Relaxed structures: Al5As4Sb

In Al5As4Sb, a fraction x of the As atoms was replaced by P. Every composition used one cell of 10 atoms with 4 of these sites, and the atoms and the lattice relaxed.

Al5As3PSb (Cm), relaxed in r2SCAN (VASP):
{"group": "Cm", "cell": {"a": 21.073, "b": 4.053, "c": 5.73, "beta": 105.76}, "sites": [["Al", "2a", 0.0034, 0, 0.0378], ["Al", "2a", 0.1072, 0.5, 0.5871], ["Al", "2a", 0.1969, 0, 0.1933], ["Al", "2a", 0.3, 0.5, 0.796], ["Al", "2a", 0.3926, 0, 0.3873], ["As", "2a", 0.2016, 0.5, 0.9505], ["As", "2a", 0.2955, 0, 0.5452], ["As", "2a", 0.3978, 0.5, 0.1484], ["P", "2a", 0.1038, 0, 0.3548], ["Sb", "2a", 0.0013, 0.5, 0.7497]]}

Al5As3PSb (Cm), relaxed in PBEsol (VASP):
{"group": "Cm", "cell": {"a": 21.069, "b": 4.053, "c": 5.727, "beta": 105.76}, "sites": [["Al", "2a", 0.0036, 0, 0.038], ["Al", "2a", 0.1072, 0.5, 0.5866], ["Al", "2a", 0.1966, 0, 0.1927], ["Al", "2a", 0.3002, 0.5, 0.7961], ["Al", "2a", 0.3925, 0, 0.3876], ["As", "2a", 0.2016, 0.5, 0.9507], ["As", "2a", 0.2951, 0, 0.5449], ["As", "2a", 0.3981, 0.5, 0.1487], ["P", "2a", 0.1038, 0, 0.3553], ["Sb", "2a", 0.0013, 0.5, 0.7494]]}

Al5As2P2Sb (Imm2), relaxed in r2SCAN (VASP):
{"group": "Imm2", "cell": {"a": 4.022, "b": 20.114, "c": 5.692}, "sites": [["Al", "2a", 0, 0, 0.9617], ["Al", "4d", 0, 0.1969, 0.0011], ["Al", "4d", 0, 0.3927, 0.0177], ["As", "4d", 0, 0.297, 0.7508], ["P", "4d", 0, 0.1024, 0.7488], ["Sb", "2b", 0, 0.5, 0.7516]]}

Al5As2P2Sb (Imm2), relaxed in PBEsol (VASP):
{"group": "Imm2", "cell": {"a": 4.022, "b": 20.105, "c": 5.688}, "sites": [["Al", "2a", 0, 0, 0.9615], ["Al", "4d", 0, 0.1965, 0.0011], ["Al", "4d", 0, 0.3926, 0.0179], ["As", "4d", 0, 0.2968, 0.7508], ["P", "4d", 0, 0.1022, 0.7484], ["Sb", "2b", 0, 0.5, 0.752]]}

Al5AsP3Sb (Cm), relaxed in PBEsol (VASP):
{"group": "Cm", "cell": {"a": 20.751, "b": 3.991, "c": 5.64, "beta": 105.76}, "sites": [["Al", "2a", 0.0001, 0, 0.9579], ["Al", "2a", 0.1074, 0.5, 0.6216], ["Al", "2a", 0.1999, 0, 0.1967], ["Al", "2a", 0.3034, 0.5, 0.8177], ["Al", "2a", 0.3893, 0, 0.4046], ["As", "2a", 0.2048, 0.5, 0.4557], ["P", "2a", 0.1036, 0, 0.8516], ["P", "2a", 0.297, 0, 0.0477], ["P", "2a", 0.3962, 0.5, 0.6458], ["Sb", "2a", 0.4984, 0, 0.2507]]}

Al5P4Sb (Imm2), relaxed in r2SCAN (VASP):
{"group": "Imm2", "cell": {"a": 3.963, "b": 19.861, "c": 5.598}, "sites": [["Al", "2a", 0, 0, 0.9548], ["Al", "4d", 0, 0.2001, 0.0095], ["Al", "4d", 0, 0.3895, 0.0116], ["P", "4d", 0, 0.1052, 0.7494], ["P", "4d", 0, 0.2956, 0.7512], ["Sb", "2b", 0, 0.5, 0.752]]}

Al5P4Sb (Imm2), relaxed in PBEsol (VASP):
{"group": "Imm2", "cell": {"a": 3.961, "b": 19.844, "c": 5.59}, "sites": [["Al", "2a", 0, 0, 0.954], ["Al", "4d", 0, 0.1999, 0.0101], ["Al", "4d", 0, 0.3893, 0.0115], ["P", "4d", 0, 0.1052, 0.7493], ["P", "4d", 0, 0.2953, 0.7508], ["Sb", "2b", 0, 0.5, 0.7525]]}
